Ba2Cd2BiAsF2 (P4mm)

Ba2Cd2BiAsF2 was built from BaCdBiF (P4/nmm; itself made from BaCdSbF by substitution) by making a 1 + 1 superlattice of Bi and As (100) planes (on the ordered crystal's own axes).

Method
Structure relaxed by PBE in our DFT code. Also run on that structure: the hybrid HSE06+D3(BJ)-ATM (our DFT code). Relaxed separately: the machine-learned potential PET-MAD-S 1.6.

Computing times, on virtual CPUs of a shared Intel Xeon (Granite Rapids) server
Method | k-points | One run
PBE (our DFT code) | 6×6×3 | 22 s on 1 CPU
HSE06+D3(BJ)-ATM (our DFT code) | 3×3×2 | 2.9 min on 1 CPU
PET-MAD-S 1.6 | n/a | under 1 s on 1 CPU
One run is the wall time to compute the 8-atom cell from scratch, at fixed geometry with those k-points, plus any analysis of its bands, orbitals and charges, which differs between methods.

Spin-orbit coupling is left out of the properties listed below, though the crystal holds Bi.

Properties
Property | Method and value
Band gap (eV) | PBE gives 0.48, HSE06+D3(BJ)-ATM gives 1.12
Formation energy (eV/atom) | PBE gives −1.796, PET-MAD-S 1.6 gives −2.033
Volume per atom (Å³) | PBE gives 25.81, PET-MAD-S 1.6 gives 25.20
Bulk modulus (GPa) | PBE gives 39, PET-MAD-S 1.6 gives 41
Harmonic-mean electron mass (m_e) | PBE gives 0.204
Harmonic-mean hole mass (m_e) | PBE gives 0.25

In PBE the gap is direct; the valence edge is mainly Bi p and As p; the conduction edge is mainly Cd s. GLLB-SC in the program GPAW has no result, as it failed a test of convergence.

Stability
At 0 K, PBE finds no imaginary vibration at the zone centre.

Structure
The crystal is tetragonal (P4mm). Its primitive cell in POSCAR format:
Ba2Cd2BiAsF2
1.0
-4.5753 0 0
0 0 -4.5753
0 -9.8635 0
F Cd Ba As Bi
2 2 2 1 1
Direct
0.5 0.5 0.4931
0 0 0.4931
0.5 0.5 0.0151
0 0 0.0151
0.5 0 0.6342
0 0.5 0.3448
0.5 0 0.1869
0 0.5 0.8177

Ba has 4 F at 2.68 to 2.72 Å.